Relaxed structures: Pt6Cu5

In Pt6Cu5, one Cu atom in 15 (site 4 of 5) was replaced by Mn, Co or Zn. All runs used one cell of 33 atoms, in which the atoms and the lattice relaxed.

Pt6Cu5 (P1), relaxed in r2SCAN:
33
Lattice="2.3479 3.9343 5.4312 5.4551 -5.9502 -0.0052 6.2257 2.0014 -5.4543" pbc="T T T"
Cu 10.107 -2.414 -3.99
Pt 6.221 0.067 -3.485
Pt 7.786 -3.336 -2.933
Pt 7.007 2.609 -2.937
Pt 8.566 -0.826 -2.465
Cu 9.329 1.719 -1.957
Cu 4.653 1.724 -1.948
Pt 6.217 -1.781 -1.46
Pt 10.893 -1.786 -1.47
Cu 2.337 0.86 -0.952
Cu 7.013 0.855 -0.961
Cu 11.69 0.85 -0.971
Cu 3.897 -2.673 -0.473
Cu 8.573 -2.678 -0.482
Cu 7.795 3.268 -0.486
Pt 5.455 -5.944 -0.005
Pt 4.677 0.001 -0.009
Pt 9.353 -0.004 -0.019
Cu 6.253 -3.533 0.48
Cu 5.475 2.413 0.476
Cu 10.151 2.408 0.466
Pt 2.348 -0.975 0.993
Pt 7.024 -0.98 0.983
Pt 11.7 -0.985 0.974
Cu 3.102 1.53 1.46
Cu 7.779 1.525 1.451
Pt 4.671 -1.939 1.96
Pt 9.347 -1.944 1.95
Pt 5.457 0.603 2.508
Pt 7.016 -2.832 2.98
Pt 6.238 3.113 2.976
Cu 7.78 -0.287 3.488
Pt 3.889 2.158 3.981

Pt6Cu5 (P1), relaxed in PBEsol:
33
Lattice="2.3381 3.915 5.4032 5.4256 -5.9159 -0.0059 6.1942 1.9913 -5.4235" pbc="T T T"
Cu 10.054 -2.4 -3.964
Pt 6.189 0.07 -3.462
Pt 7.745 -3.314 -2.92
Pt 6.972 2.599 -2.923
Pt 8.521 -0.816 -2.45
Cu 4.632 1.718 -1.939
Cu 9.284 1.715 -1.947
Pt 6.185 -1.764 -1.452
Pt 10.838 -1.768 -1.46
Cu 11.629 0.849 -0.967
Cu 6.976 0.852 -0.958
Cu 2.323 0.855 -0.95
Cu 3.878 -2.657 -0.469
Cu 8.531 -2.66 -0.478
Cu 7.758 3.252 -0.48
Pt 4.652 -0.005 -0.009
Pt 9.305 -0.008 -0.017
Pt 8.532 5.904 -0.02
Cu 6.22 -3.513 0.479
Cu 5.447 2.4 0.476
Cu 10.099 2.396 0.467
Pt 2.337 -0.972 0.986
Pt 6.989 -0.975 0.977
Pt 11.642 -0.978 0.969
Cu 7.74 1.518 1.448
Cu 3.087 1.521 1.456
Pt 9.3 -1.928 1.943
Pt 4.648 -1.925 1.952
Pt 5.431 0.604 2.492
Pt 6.98 -2.811 2.965
Pt 6.207 3.102 2.962
Cu 7.743 -0.28 3.467
Pt 3.87 2.154 3.96

Mn substituting for Cu (site 4 of 5) in Pt6Cu5 (P1), 1 in 15, spin-polarized, relaxed in r2SCAN:
33
Lattice="2.3456 3.9407 5.4394 5.4623 -5.9694 -0.0038 6.2341 2.0094 -5.4721" pbc="T T T"
Cu 10.119 -2.417 -4.001
Pt 6.224 0.068 -3.497
Pt 7.805 -3.343 -2.949
Pt 7.006 2.614 -2.937
Pt 8.573 -0.819 -2.481
Cu 4.646 1.729 -1.953
Cu 9.342 1.703 -1.929
Pt 6.224 -1.795 -1.482
Pt 10.9 -1.788 -1.481
Cu 7.023 0.848 -0.971
Cu 2.334 0.853 -0.983
Cu 11.701 0.857 -0.97
Cu 3.896 -2.674 -0.477
Cu 8.575 -2.672 -0.51
Cu 7.802 3.284 -0.495
Pt 5.47 -5.956 0.002
Pt 4.686 0.003 -0.023
Pt 9.363 -0.022 -0.017
Cu 6.229 -3.531 0.47
Cu 5.512 2.425 0.455
Cu 10.152 2.406 0.467
Pt 2.352 -0.973 1.005
Pt 7.028 -0.989 0.975
Pt 11.716 -0.988 0.968
Cu 7.789 1.521 1.442
Mn 3.112 1.513 1.512
Pt 9.359 -1.963 1.936
Pt 4.671 -1.943 1.962
Pt 5.472 0.593 2.513
Pt 7.011 -2.832 2.989
Pt 6.239 3.115 2.967
Cu 7.802 -0.3 3.487
Pt 3.886 2.157 4.001

Mn substituting for Cu (site 4 of 5) in Pt6Cu5 (P1), 1 in 15, spin-polarized, relaxed in PBEsol:
33
Lattice="2.3354 3.918 5.4075 5.4291 -5.9289 -0.0041 6.1992 1.9983 -5.437" pbc="T T T"
Cu 10.06 -2.401 -3.974
Pt 6.191 0.072 -3.473
Pt 7.757 -3.321 -2.931
Pt 6.977 2.605 -2.927
Pt 8.524 -0.81 -2.463
Cu 4.627 1.723 -1.947
Cu 9.291 1.701 -1.924
Pt 6.188 -1.774 -1.468
Pt 10.839 -1.769 -1.472
Cu 6.979 0.847 -0.968
Cu 2.32 0.852 -0.967
Cu 11.632 0.854 -0.97
Cu 3.876 -2.657 -0.473
Cu 8.529 -2.662 -0.496
Cu 7.759 3.263 -0.485
Pt 5.431 -5.923 -0.001
Pt 4.652 0.004 -0.019
Pt 9.309 -0.024 -0.017
Cu 6.208 -3.512 0.472
Cu 5.47 2.41 0.458
Cu 10.098 2.395 0.468
Pt 2.342 -0.962 0.996
Pt 6.988 -0.977 0.97
Pt 11.65 -0.981 0.961
Cu 7.746 1.514 1.441
Mn 3.099 1.503 1.514
Pt 9.307 -1.949 1.927
Pt 4.647 -1.929 1.951
Pt 5.434 0.599 2.492
Pt 6.976 -2.812 2.967
Pt 6.206 3.104 2.956
Cu 7.756 -0.29 3.464
Pt 3.861 2.151 3.975

Co substituting for Cu (site 4 of 5) in Pt6Cu5 (P1), 1 in 15, spin-polarized, relaxed in r2SCAN:
33
Lattice="2.3514 3.9348 5.4352 5.4505 -5.9441 -0.0046 6.2303 2.0091 -5.4616" pbc="T T T"
Cu 10.106 -2.401 -3.995
Pt 6.222 0.077 -3.491
Pt 7.784 -3.332 -2.937
Pt 7.023 2.619 -2.941
Pt 8.567 -0.812 -2.474
Cu 4.651 1.733 -1.963
Cu 9.336 1.714 -1.934
Pt 6.216 -1.776 -1.463
Pt 10.893 -1.773 -1.478
Cu 2.332 0.857 -0.96
Cu 7.015 0.862 -0.969
Cu 11.691 0.866 -0.974
Cu 3.892 -2.664 -0.476
Cu 8.571 -2.68 -0.487
Cu 7.801 3.28 -0.487
Pt 5.451 -5.929 -0.004
Pt 4.67 0.027 -0.02
Pt 9.354 -0.007 -0.016
Cu 6.253 -3.522 0.479
Cu 5.495 2.425 0.464
Cu 10.154 2.416 0.469
Pt 2.351 -0.957 0.997
Pt 7.02 -0.964 0.978
Pt 11.704 -0.971 0.967
Cu 7.787 1.533 1.448
Co 3.118 1.501 1.535
Pt 9.35 -1.954 1.937
Pt 4.668 -1.932 1.955
Pt 5.453 0.608 2.507
Pt 7.01 -2.819 2.973
Pt 6.242 3.117 2.97
Cu 7.785 -0.281 3.482
Pt 3.88 2.159 3.988

Co substituting for Cu (site 4 of 5) in Pt6Cu5 (P1), 1 in 15, spin-polarized, relaxed in PBEsol:
33
Lattice="2.3415 3.9139 5.4026 5.4172 -5.9073 -0.0039 6.1938 1.9987 -5.4246" pbc="T T T"
Cu 10.048 -2.388 -3.965
Pt 6.188 0.08 -3.464
Pt 7.738 -3.31 -2.917
Pt 6.995 2.61 -2.931
Pt 8.517 -0.804 -2.451
Cu 4.634 1.726 -1.954
Cu 9.286 1.712 -1.93
Pt 6.179 -1.756 -1.451
Pt 10.832 -1.758 -1.466
Cu 6.97 0.862 -0.963
Cu 11.623 0.863 -0.972
Cu 2.317 0.856 -0.946
Cu 3.873 -2.651 -0.472
Cu 8.525 -2.668 -0.471
Cu 7.756 3.259 -0.477
Pt 4.637 0.029 -0.011
Pt 9.301 -0.008 -0.014
Cu 6.226 -3.502 0.478
Cu 5.452 2.412 0.472
Cu 10.098 2.404 0.472
Pt 2.341 -0.959 0.985
Pt 6.98 -0.953 0.973
Pt 11.638 -0.966 0.962
Cu 7.741 1.527 1.448
Co 3.094 1.497 1.531
Pt 4.645 -1.921 1.946
Pt 9.297 -1.933 1.933
Pt 5.415 0.614 2.487
Pt 6.976 -2.802 2.953
Pt 6.21 3.11 2.963
Cu 7.738 -0.271 3.459
Pt 3.858 2.155 3.961
Pt 7.754 -1.988 5.395

Zn substituting for Cu (site 4 of 5) in Pt6Cu5 (P1), 1 in 15, relaxed in r2SCAN:
33
Lattice="2.3472 3.9338 5.4353 5.461 -5.9576 -0.0026 6.2335 2.0074 -5.467" pbc="T T T"
Cu 10.117 -2.413 -3.997
Pt 6.225 0.07 -3.494
Pt 7.797 -3.342 -2.939
Pt 7.011 2.615 -2.94
Pt 8.572 -0.822 -2.477
Cu 4.656 1.729 -1.957
Cu 9.341 1.704 -1.938
Pt 6.221 -1.784 -1.471
Pt 10.9 -1.783 -1.477
Cu 2.335 0.855 -0.971
Cu 7.024 0.851 -0.97
Cu 11.701 0.853 -0.97
Cu 3.897 -2.67 -0.473
Cu 8.577 -2.678 -0.498
Cu 7.804 3.278 -0.495
Pt 5.465 -5.948 -0.001
Pt 4.684 0.012 -0.016
Pt 9.362 -0.017 -0.017
Cu 6.235 -3.528 0.474
Cu 5.513 2.423 0.461
Cu 10.157 2.406 0.466
Pt 2.35 -0.97 1
Pt 7.027 -0.982 0.976
Pt 11.713 -0.985 0.97
Cu 7.79 1.523 1.445
Zn 3.112 1.509 1.497
Pt 9.353 -1.963 1.936
Pt 4.669 -1.94 1.96
Pt 5.474 0.593 2.515
Pt 7.011 -2.825 2.984
Pt 6.239 3.113 2.97
Cu 7.796 -0.294 3.488
Pt 3.888 2.152 3.992

Zn substituting for Cu (site 4 of 5) in Pt6Cu5 (P1), 1 in 15, relaxed in PBEsol:
33
Lattice="2.3372 3.916 5.4059 5.4322 -5.9265 -0.0032 6.2008 1.9965 -5.4334" pbc="T T T"
Cu 10.064 -2.402 -3.969
Pt 6.193 0.071 -3.469
Pt 7.757 -3.321 -2.925
Pt 6.974 2.604 -2.923
Pt 8.527 -0.815 -2.459
Cu 4.633 1.722 -1.945
Cu 9.295 1.701 -1.929
Pt 6.189 -1.77 -1.461
Pt 10.844 -1.768 -1.466
Cu 2.322 0.85 -0.967
Cu 6.986 0.847 -0.966
Cu 11.639 0.85 -0.965
Cu 3.878 -2.656 -0.469
Cu 8.535 -2.663 -0.492
Cu 7.766 3.262 -0.487
Pt 0.003 0.001 0.003
Pt 4.66 0.001 -0.015
Pt 9.314 -0.021 -0.016
Cu 6.202 -3.511 0.475
Cu 5.481 2.408 0.462
Cu 10.104 2.394 0.467
Pt 2.339 -0.969 0.993
Pt 6.993 -0.979 0.971
Pt 11.654 -0.981 0.966
Cu 7.75 1.514 1.442
Zn 3.094 1.505 1.482
Pt 9.307 -1.945 1.932
Pt 4.647 -1.926 1.954
Pt 5.447 0.595 2.498
Pt 6.975 -2.806 2.971
Pt 6.207 3.102 2.956
Cu 7.758 -0.288 3.468
Pt 3.87 2.149 3.97
